Relaxed structures: CoCuGeSi

A uniaxial stress strained CoCuGeSi along [010]. Positive strain is tensile. Indices refer to the conventional cell of the ordered crystal (Pmc21). The atoms and the rest of the lattice relaxed, so that the only stress is the imposed one.

CoCuGeSi (Pmc21), -2.4% uniaxial strain along [010], relaxed in PBEsol (GPAW):
{"group": "Pmc2_1", "cell": {"a": 3.452, "b": 5.593, "c": 5.305}, "sites": [["Co", "2a", 0, 0.07, 0.5111], ["Cu", "2b", 0.5, 0.4372, 0.4919], ["Ge", "2b", 0.5, 0.1438, 0.82], ["Si", "2a", 0, 0.3169, 0.177]]}

CoCuGeSi (Pmc21), -1.2% uniaxial strain along [010], relaxed in PBEsol (GPAW):
{"group": "Pmc2_1", "cell": {"a": 3.429, "b": 5.662, "c": 5.299}, "sites": [["Co", "2a", 0, 0.0685, 0.5104], ["Cu", "2b", 0.5, 0.438, 0.4925], ["Ge", "2b", 0.5, 0.146, 0.8193], ["Si", "2a", 0, 0.3147, 0.1778]]}

CoCuGeSi (Pmc21), +1.2% uniaxial strain along [010], relaxed in PBEsol (GPAW):
{"group": "Pmc2_1", "cell": {"a": 3.392, "b": 5.799, "c": 5.28}, "sites": [["Co", "2a", 0, 0.0653, 0.5092], ["Cu", "2b", 0.5, 0.4399, 0.4936], ["Ge", "2b", 0.5, 0.1499, 0.8178], ["Si", "2a", 0, 0.311, 0.1795]]}

CoCuGeSi (Pmc21), +2.4% uniaxial strain along [010], relaxed in PBEsol (GPAW):
{"group": "Pmc2_1", "cell": {"a": 3.377, "b": 5.868, "c": 5.269}, "sites": [["Co", "2a", 0, 0.0636, 0.5086], ["Cu", "2b", 0.5, 0.4411, 0.4942], ["Ge", "2b", 0.5, 0.1516, 0.8169], ["Si", "2a", 0, 0.3093, 0.1804]]}

CoCuGeSi (Pmc21), +2.4% uniaxial strain along [010], other dimensions held, relaxed in PBEsol (GPAW):
{"group": "Pmc2_1", "cell": {"a": 3.409, "b": 5.868, "c": 5.291}, "sites": [["Co", "2a", 0, 0.0633, 0.5084], ["Cu", "2b", 0.5, 0.4412, 0.4945], ["Ge", "2b", 0.5, 0.15, 0.8165], ["Si", "2a", 0, 0.3097, 0.1806]]}
